Relaxed structures: Si5GeN8

Biaxial strain was applied to Si5GeN8 in the (001) plane. Positive strain is tensile. Indices refer to the conventional cell of the ordered crystal (Cc). On the hexagonal axes of the simpler crystal in which Si and Ge aren't told apart, (001) is of the type {0001}. The atoms and the rest of the lattice relaxed, so that the only stress is the imposed one.

Si5GeN8 (Cc), -1% biaxial strain in the (001) plane, relaxed in r2SCAN (VASP):
{"group": "Cc", "cell": {"a": 7.727, "b": 13.427, "c": 5.707, "beta": 90.6}, "sites": [["Ge", "4a", 0.2059, 0.2858, 0.6952], ["N", "4a", 0.1572, 0.1581, 0.2376], ["N", "4a", 0.1591, 0.1533, 0.737], ["N", "4a", 0.1837, 0.4964, 0.7365], ["N", "4a", 0.282, 0.3303, 0.9825], ["N", "4a", 0.3588, 0.3049, 0.4596], ["N", "4a", 0.3677, 0.0235, 0.4668], ["N", "4a", 0.4908, 0.1645, 0.1313], ["N", "4a", 0.4998, 0.4999, 0.4897], ["Si", "4a", 0.0445, 0.1253, 0.9863], ["Si", "4a", 0.1692, 0.0834, 0.4868], ["Si", "4a", 0.2889, 0.4585, 0.9935], ["Si", "4a", 0.3235, 0.2435, 0.1973], ["Si", "4a", 0.4691, 0.0398, 0.1961]]}

Si5GeN8 (Cc), -1% biaxial strain in the (001) plane, relaxed in PBEsol (VASP):
{"group": "Cc", "cell": {"a": 7.744, "b": 13.467, "c": 5.723, "beta": 90.6}, "sites": [["Ge", "4a", 0.2061, 0.2863, 0.6951], ["N", "4a", 0.158, 0.1581, 0.2376], ["N", "4a", 0.159, 0.1539, 0.7369], ["N", "4a", 0.183, 0.4963, 0.737], ["N", "4a", 0.2824, 0.3304, 0.9818], ["N", "4a", 0.3585, 0.3053, 0.4598], ["N", "4a", 0.3671, 0.0232, 0.4668], ["N", "4a", 0.4912, 0.1646, 0.1305], ["N", "4a", 0.4998, 0.5, 0.4901], ["Si", "4a", 0.0449, 0.1253, 0.9864], ["Si", "4a", 0.169, 0.0836, 0.487], ["Si", "4a", 0.2885, 0.4586, 0.9939], ["Si", "4a", 0.3244, 0.2439, 0.1971], ["Si", "4a", 0.4681, 0.0401, 0.1962]]}

Si5GeN8 (Cc), +1% biaxial strain in the (001) plane, relaxed in r2SCAN (VASP):
{"group": "Cc", "cell": {"a": 7.883, "b": 13.699, "c": 5.645, "beta": 90.61}, "sites": [["Ge", "4a", 0.203, 0.2852, 0.6945], ["N", "4a", 0.1552, 0.1541, 0.7351], ["N", "4a", 0.1606, 0.1568, 0.2358], ["N", "4a", 0.1839, 0.4945, 0.7344], ["N", "4a", 0.2828, 0.3302, 0.9835], ["N", "4a", 0.3589, 0.3048, 0.4615], ["N", "4a", 0.3676, 0.0232, 0.4679], ["N", "4a", 0.4908, 0.1645, 0.1342], ["N", "4a", 0.4997, 0.4999, 0.4894], ["Si", "4a", 0.042, 0.125, 0.9867], ["Si", "4a", 0.1699, 0.082, 0.4868], ["Si", "4a", 0.2904, 0.4574, 0.9934], ["Si", "4a", 0.3245, 0.2424, 0.1971], ["Si", "4a", 0.4706, 0.0408, 0.1957]]}

Si5GeN8 (Cc), +1% biaxial strain in the (001) plane, relaxed in PBEsol (VASP):
{"group": "Cc", "cell": {"a": 7.901, "b": 13.739, "c": 5.657, "beta": 90.61}, "sites": [["Ge", "4a", 0.2032, 0.2856, 0.6945], ["N", "4a", 0.1549, 0.1547, 0.7349], ["N", "4a", 0.1615, 0.1568, 0.2357], ["N", "4a", 0.1835, 0.4943, 0.7347], ["N", "4a", 0.2831, 0.3302, 0.9829], ["N", "4a", 0.3586, 0.3052, 0.4617], ["N", "4a", 0.3671, 0.023, 0.4679], ["N", "4a", 0.4912, 0.1646, 0.1337], ["N", "4a", 0.4997, 0.4999, 0.4898], ["Si", "4a", 0.0421, 0.125, 0.9869], ["Si", "4a", 0.1698, 0.082, 0.487], ["Si", "4a", 0.2903, 0.4574, 0.9938], ["Si", "4a", 0.3252, 0.2426, 0.1969], ["Si", "4a", 0.4699, 0.0411, 0.1958]]}

Si5GeN8 (Cc), +2% biaxial strain in the (001) plane, relaxed in r2SCAN (VASP):
{"group": "Cc", "cell": {"a": 7.961, "b": 13.834, "c": 5.616, "beta": 90.61}, "sites": [["Ge", "4a", 0.2982, 0.215, 0.8058], ["N", "4a", 0.0003, 0.0002, 0.0107], ["N", "4a", 0.0092, 0.3355, 0.3645], ["N", "4a", 0.1324, 0.4769, 0.0315], ["N", "4a", 0.1409, 0.1953, 0.0375], ["N", "4a", 0.2171, 0.1699, 0.516], ["N", "4a", 0.316, 0.0064, 0.7666], ["N", "4a", 0.3377, 0.3438, 0.2651], ["N", "4a", 0.3467, 0.3456, 0.7659], ["Si", "4a", 0.0288, 0.4587, 0.3044], ["Si", "4a", 0.175, 0.2581, 0.3029], ["Si", "4a", 0.209, 0.0431, 0.5066], ["Si", "4a", 0.3298, 0.4186, 0.0132], ["Si", "4a", 0.459, 0.3751, 0.5131]]}

Si5GeN8 (Cc), +2% biaxial strain in the (001) plane, relaxed in PBEsol (VASP):
{"group": "Cc", "cell": {"a": 7.979, "b": 13.875, "c": 5.627, "beta": 90.61}, "sites": [["Ge", "4a", 0.2018, 0.2854, 0.6942], ["N", "4a", 0.1529, 0.155, 0.7339], ["N", "4a", 0.1631, 0.1562, 0.2348], ["N", "4a", 0.1837, 0.4933, 0.7335], ["N", "4a", 0.2831, 0.3302, 0.9836], ["N", "4a", 0.3588, 0.305, 0.4628], ["N", "4a", 0.3671, 0.023, 0.4685], ["N", "4a", 0.4912, 0.1646, 0.135], ["N", "4a", 0.4997, 0.4999, 0.4897], ["Si", "4a", 0.041, 0.1249, 0.9871], ["Si", "4a", 0.1702, 0.0814, 0.4871], ["Si", "4a", 0.291, 0.4569, 0.9938], ["Si", "4a", 0.3257, 0.2421, 0.1969], ["Si", "4a", 0.4706, 0.0416, 0.1955]]}

Si5GeN8 (Cc), +2% biaxial strain in the (001) plane, other dimensions held, relaxed in r2SCAN (VASP):
{"group": "Cc", "cell": {"a": 7.961, "b": 13.834, "c": 5.675, "beta": 90.61}, "sites": [["Ge", "4a", 0.2027, 0.2851, 0.6953], ["N", "4a", 0.153, 0.1542, 0.7332], ["N", "4a", 0.162, 0.156, 0.234], ["N", "4a", 0.1844, 0.4937, 0.733], ["N", "4a", 0.283, 0.33, 0.9841], ["N", "4a", 0.3587, 0.3048, 0.4622], ["N", "4a", 0.3677, 0.023, 0.4686], ["N", "4a", 0.4909, 0.1645, 0.1383], ["N", "4a", 0.4996, 0.4999, 0.4884], ["Si", "4a", 0.0415, 0.1249, 0.9859], ["Si", "4a", 0.17, 0.0817, 0.486], ["Si", "4a", 0.2907, 0.4572, 0.9928], ["Si", "4a", 0.3248, 0.2422, 0.1979], ["Si", "4a", 0.4709, 0.0411, 0.1965]]}

Si5GeN8 (Cc), +2% biaxial strain in the (001) plane, other dimensions held, relaxed in PBEsol (VASP):
{"group": "Cc", "cell": {"a": 7.979, "b": 13.875, "c": 5.689, "beta": 90.62}, "sites": [["Ge", "4a", 0.2972, 0.2144, 0.8048], ["N", "4a", 0.0003, 0.0001, 0.0112], ["N", "4a", 0.0086, 0.3354, 0.362], ["N", "4a", 0.1328, 0.4772, 0.0313], ["N", "4a", 0.1416, 0.1949, 0.0376], ["N", "4a", 0.2167, 0.1699, 0.5164], ["N", "4a", 0.316, 0.0066, 0.7668], ["N", "4a", 0.3371, 0.344, 0.2662], ["N", "4a", 0.3475, 0.3451, 0.7672], ["Si", "4a", 0.0298, 0.4587, 0.3035], ["Si", "4a", 0.1745, 0.2575, 0.3023], ["Si", "4a", 0.2094, 0.0428, 0.5069], ["Si", "4a", 0.3301, 0.4182, 0.0138], ["Si", "4a", 0.4584, 0.3751, 0.5139]]}
